Relaxed structures from a DFT study of Sb on B's site in BAs (F-43m)

They can include metastable forms, forms that only their symmetry keeps from distorting, and reference structures, such as a clean host or a free molecule. Many lattices were held, and may come from another functional.

A supercell with the defect (32 As, 31 B and 1 Sb atoms, charge +2), relaxed in r2SCAN:
64
Lattice="0 9.573 0 -9.573 0 0 0 0 9.573" pbc="T T T"
B -4.786 0 0
Sb 0 0 0
B -2.45 2.45 0.013
B -4.786 4.786 0
B 0 4.786 0
B -7.123 7.123 0.013
As -3.601 1.196 1.196
As -5.952 3.62 1.201
As -1.196 3.601 1.196
As -8.377 5.971 1.196
As -3.62 5.952 1.201
As -5.971 8.376 1.196
As -8.159 1.413 1.413
As -1.413 8.159 1.413
B -2.45 0.013 2.45
B -4.781 2.397 2.397
B -0.013 2.45 2.45
B -7.175 4.792 2.397
B -2.397 4.781 2.397
B -9.56 7.123 2.45
B -4.792 7.175 2.397
B -7.123 9.56 2.45
As -5.952 1.201 3.62
As -1.196 1.196 3.601
As -8.372 3.62 3.62
As -3.591 3.591 3.591
As -5.982 5.982 3.591
As -1.201 5.952 3.62
As -8.377 8.376 3.601
As -3.62 8.371 3.62
B -4.786 0 4.786
B 0 0 4.786
B -7.175 2.397 4.791
B -2.397 2.397 4.781
B -4.786 4.786 4.786
B 0 4.786 4.786
B -7.175 7.175 4.781
B -2.397 7.175 4.791
As -8.377 1.196 5.971
As -3.62 1.201 5.952
As -5.982 3.591 5.982
As -1.201 3.62 5.952
As -8.372 5.952 5.952
As -3.591 5.982 5.982
As -5.952 8.371 5.952
As -1.196 8.376 5.971
B -7.123 0.013 7.123
B -9.56 2.45 7.123
B -0.013 7.123 7.123
B -2.45 9.56 7.123
B -4.792 2.397 7.175
B -7.175 4.781 7.175
B -2.397 4.792 7.175
B -4.781 7.175 7.175
As -1.413 1.413 8.159
As -8.16 8.159 8.159
As -5.971 1.196 8.376
As -8.377 3.601 8.376
As -3.62 3.62 8.371
As -5.952 5.952 8.371
As -1.196 5.971 8.376
As -3.602 8.376 8.376
B -7.123 2.45 9.56
B -2.45 7.123 9.56

A supercell with the defect (108 As, 107 B and 1 Sb atoms, charge +2), relaxed in r2SCAN:
216
Lattice="0 14.3596 0 -14.3596 0 0 0 0 14.3596" pbc="T T T"
B -9.558 0 -0.001
B -4.8 0 0
B -7.179 2.397 -0.001
B -2.458 2.459 0.011
B -4.811 4.812 0.005
B 0.001 4.801 -0.001
B -11.961 7.18 -0.001
B -7.179 7.18 -0.001
B -2.397 7.179 -0.001
B -9.547 9.548 0.005
B 0 9.559 0
B -11.9 11.901 0.011
B -7.179 11.962 -0.001
Sb -0.004 14.355 0.004
As -8.369 1.199 1.199
As -3.611 1.196 1.197
As -10.722 3.637 1.203
As -5.989 3.595 1.199
As -1.197 3.611 1.197
As -13.159 5.99 1.199
As -8.366 5.993 1.199
As -3.596 5.988 1.199
As -10.764 8.37 1.198
As -5.994 8.365 1.2
As -1.2 8.368 1.2
As -13.162 10.748 1.197
As -3.639 10.72 1.205
As -8.371 10.763 1.199
As -10.748 13.162 1.197
As -5.99 13.159 1.2
As -12.938 1.421 1.416
As -1.425 12.934 1.425
B -7.179 0 2.397
B -9.557 2.399 2.398
B -4.793 2.399 2.399
B -11.96 4.802 2.398
B -7.178 4.791 2.396
B -2.399 4.793 2.399
B -9.568 7.181 2.396
B -4.791 7.178 2.397
B 0 7.179 2.397
B -11.959 9.566 2.399
B -7.181 9.568 2.397
B -2.399 9.556 2.399
B -9.565 11.96 2.399
B -4.803 11.959 2.399
B -2.46 0.011 2.46
B -0.011 2.459 2.458
B -14.347 11.899 2.46
B -11.9 14.348 2.458
As -10.722 1.203 3.637
As -5.989 1.198 3.595
As -1.197 1.196 3.611
As -13.156 3.637 3.637
As -8.369 3.596 3.597
As -3.593 3.592 3.593
As -10.763 5.99 3.597
As -5.984 5.983 3.594
As -1.199 5.988 3.595
As -13.161 8.37 3.595
As -8.376 8.375 3.593
As -3.597 8.368 3.597
As -1.205 10.72 3.639
As -10.767 10.766 3.593
As -5.991 10.762 3.597
As -13.163 13.162 3.611
As -8.371 13.16 3.595
As -3.639 13.154 3.639
B -4.812 0.005 4.812
B 0 0 4.8
B -11.96 2.399 4.801
B -7.178 2.397 4.79
B -2.399 2.399 4.793
B -9.57 4.789 4.788
B -4.788 4.788 4.788
B -0.005 4.812 4.811
B -11.962 7.181 4.79
B -7.179 7.179 4.788
B -2.397 7.178 4.791
B -14.353 9.547 4.812
B -9.571 9.571 4.788
B -4.789 9.57 4.789
B -11.959 11.96 4.793
B -7.181 11.962 4.791
B -2.399 11.959 4.803
B -9.547 14.354 4.811
As -13.16 1.199 5.99
As -8.366 1.199 5.993
As -3.595 1.198 5.989
As -10.762 3.596 5.99
As -5.984 3.593 5.984
As -1.199 3.595 5.989
As -13.16 5.993 5.993
As -8.374 5.984 5.985
As -3.594 5.983 5.984
As -10.766 8.375 5.984
As -5.985 8.374 5.985
As -1.2 8.365 5.994
As -13.161 10.763 5.989
As -8.376 10.765 5.984
As -3.597 10.762 5.991
As -10.764 13.16 5.989
As -5.994 13.159 5.994
As -1.2 13.159 5.99
B -11.961 0 7.179
B -7.179 0.001 7.179
B -2.397 0 7.179
B -9.568 2.397 7.18
B -4.79 2.397 7.178
B 0.001 2.397 7.179
B -11.962 4.791 7.18
B -7.179 4.788 7.179
B -2.396 4.791 7.178
B -9.57 7.18 7.179
B -4.788 7.179 7.179
B 0.001 7.18 7.179
B -11.962 9.569 7.178
B -7.179 9.571 7.179
B -2.397 9.568 7.181
B -9.568 11.963 7.178
B -4.791 11.962 7.181
B 0.001 11.962 7.179
As -10.763 1.199 8.37
As -5.993 1.199 8.366
As -1.199 1.199 8.369
As -13.16 3.596 8.37
As -8.375 3.593 8.375
As -3.597 3.596 8.369
As -10.766 5.984 8.375
As -5.985 5.984 8.374
As -1.199 5.993 8.366
As -13.16 8.366 8.366
As -8.374 8.374 8.374
As -3.594 8.375 8.376
As -10.763 10.762 8.369
As -5.984 10.765 8.376
As -1.199 10.763 8.371
As -13.16 13.159 8.369
As -8.366 13.16 8.366
As -3.595 13.16 8.371
B -9.547 0.006 9.547
B -14.352 4.812 9.547
B -0.005 9.548 9.547
B -4.811 14.354 9.547
B 0.001 0 9.558
B -11.958 2.401 9.564
B -7.18 2.397 9.568
B -2.398 2.399 9.557
B -9.57 4.789 9.57
B -4.788 4.789 9.57
B -11.961 7.179 9.567
B -7.179 7.18 9.57
B -2.396 7.181 9.568
B -9.57 9.571 9.57
B -4.788 9.571 9.571
B -11.96 11.96 9.557
B -7.178 11.963 9.568
B -2.399 11.96 9.565
As -13.161 1.198 10.746
As -3.637 1.203 10.722
As -1.203 3.637 10.722
As -13.156 10.722 10.722
As -10.722 13.156 10.722
As -1.197 13.162 10.748
As -8.37 1.199 10.763
As -10.766 3.593 10.766
As -5.99 3.596 10.762
As -13.16 5.989 10.763
As -8.375 5.984 10.766
As -3.597 5.99 10.763
As -10.762 8.369 10.762
As -5.984 8.375 10.766
As -1.198 8.37 10.764
As -8.369 10.762 10.763
As -3.593 10.766 10.767
As -5.989 13.16 10.764
B -11.899 0.016 11.899
B -14.343 2.46 11.899
B -0.011 11.901 11.9
B -2.458 14.348 11.9
B -7.179 0 11.961
B -9.564 2.401 11.958
B -4.801 2.399 11.96
B -11.958 4.795 11.958
B -7.18 4.791 11.962
B -2.398 4.802 11.96
B -9.567 7.179 11.961
B -4.79 7.181 11.962
B 0.001 7.18 11.961
B -11.96 9.558 11.96
B -7.178 9.569 11.962
B -2.399 9.566 11.959
B -9.557 11.96 11.96
B -4.793 11.96 11.959
As -1.416 1.421 12.938
As -12.938 12.943 12.938
As -10.746 1.198 13.161
As -5.99 1.199 13.16
As -13.161 3.613 13.161
As -8.37 3.596 13.16
As -3.637 3.637 13.156
As -10.763 5.989 13.16
As -5.993 5.993 13.16
As -1.199 5.99 13.159
As -13.16 8.369 13.16
As -8.366 8.366 13.16
As -3.595 8.37 13.161
As -10.722 10.722 13.156
As -1.197 10.748 13.162
As -5.989 10.763 13.161
As -8.369 13.159 13.16
As -3.611 13.162 13.163
B -11.899 2.46 14.343
B -2.46 11.899 14.347
B -9.547 4.812 14.352
B -4.812 9.547 14.353

A supercell with the defect (32 As, 31 B and 1 Sb atoms, charge +2), relaxed in HSE06 with r2SCAN's correction to the forces for the k-mesh:
64
Lattice="0 9.5368 0 -9.5368 0 0 0 0 9.5368" pbc="T T T"
B -2.438 2.44 0.011
B -7.095 7.097 0.011
As -3.588 1.19 1.191
As -5.93 3.604 1.197
As -1.191 3.586 1.191
As -8.345 5.947 1.191
As -3.606 5.929 1.196
As -5.948 8.343 1.191
As -8.129 1.405 1.408
As -1.406 8.129 1.406
B -2.437 0.014 2.437
B -4.761 2.388 2.386
B -0.011 2.44 2.437
B -7.146 4.773 2.386
B -2.386 4.764 2.386
B -9.52 7.098 2.437
B -4.771 7.149 2.386
B -7.095 9.523 2.438
As -5.93 1.195 3.606
As -1.191 1.19 3.588
As -8.339 3.604 3.606
As -3.577 3.576 3.577
As -1.196 5.929 3.606
As -5.959 5.958 3.577
As -8.345 8.343 3.588
As -3.605 8.338 3.606
B -9.534 0 4.766
B -4.766 0 4.766
B -7.146 2.388 4.771
B -2.386 2.388 4.761
B -9.534 4.768 4.766
B -4.766 4.769 4.766
B -7.146 7.148 4.761
B -2.386 7.149 4.771
As -8.345 1.189 5.949
As -3.606 1.195 5.93
As -1.197 3.604 5.93
As -8.34 5.928 5.93
As -5.93 8.338 5.93
As -1.191 8.343 5.948
As -5.959 3.575 5.959
As -3.577 5.958 5.959
B -7.095 0.013 7.095
B -9.521 2.44 7.095
B -4.771 2.388 7.146
B -7.146 4.763 7.146
B -2.386 4.773 7.146
B -4.761 7.148 7.146
B -0.012 7.097 7.095
B -2.438 9.523 7.095
As -1.408 1.405 8.129
As -8.129 8.127 8.129
As -5.949 1.189 8.345
As -8.345 3.585 8.345
As -3.606 3.604 8.339
As -5.93 5.928 8.34
As -1.191 5.947 8.345
As -3.588 8.343 8.345
Sb -9.533 0.001 9.533
B -4.766 0 9.534
B -7.095 2.44 9.521
B -9.534 4.768 9.534
B -4.766 4.768 9.534
B -2.437 7.098 9.52

A supercell with the defect (32 As, 31 B and 1 Sb atoms, charge +2), relaxed in PBEsol with r2SCAN's correction to the forces for the k-mesh:
64
Lattice="0 9.5552 0 -9.5552 0 0 0 0 9.5552" pbc="T T T"
B -2.443 2.445 0.012
B -7.108 7.11 0.013
As -3.594 1.192 1.193
As -5.941 3.612 1.2
As -1.193 3.593 1.193
As -3.614 5.939 1.2
As -8.361 5.958 1.193
As -5.96 8.359 1.193
As -8.136 1.416 1.417
As -1.419 8.134 1.419
B -2.443 0.015 2.443
B -4.77 2.392 2.39
B -0.013 2.445 2.443
B -7.16 4.783 2.39
B -2.39 4.772 2.39
B -9.538 7.11 2.443
B -4.78 7.162 2.39
B -7.108 9.54 2.443
As -5.941 1.198 3.614
As -1.193 1.192 3.594
As -8.355 3.612 3.613
As -3.584 3.582 3.584
As -1.2 5.939 3.614
As -5.971 5.969 3.584
As -8.361 8.36 3.594
As -3.614 8.353 3.614
B -9.553 0 4.775
B -4.775 0 4.775
B -7.16 2.393 4.78
B -2.39 2.392 4.77
B -9.553 4.778 4.775
B -4.775 4.777 4.775
B -7.16 7.162 4.77
B -2.391 7.162 4.78
As -3.614 1.198 5.941
As -1.2 3.612 5.941
As -8.355 5.939 5.941
As -5.941 8.353 5.941
As -8.361 1.192 5.96
As -5.97 3.582 5.97
As -3.584 5.969 5.971
As -1.193 8.359 5.96
B -7.107 0.016 7.107
B -9.537 2.446 7.107
B -0.013 7.11 7.107
B -2.443 9.54 7.107
B -4.78 2.393 7.16
B -7.16 4.773 7.16
B -2.391 4.783 7.16
B -4.77 7.162 7.16
As -1.417 1.417 8.136
As -8.136 8.136 8.136
As -5.96 1.192 8.361
As -8.361 3.593 8.361
As -3.613 3.612 8.355
As -5.941 5.939 8.355
As -1.193 5.958 8.361
As -3.594 8.36 8.361
B -7.107 2.446 9.537
B -2.443 7.11 9.538
B -4.776 0 9.553
B -9.553 4.777 9.553
B -4.775 4.778 9.553
Sb -9.554 9.554 9.554
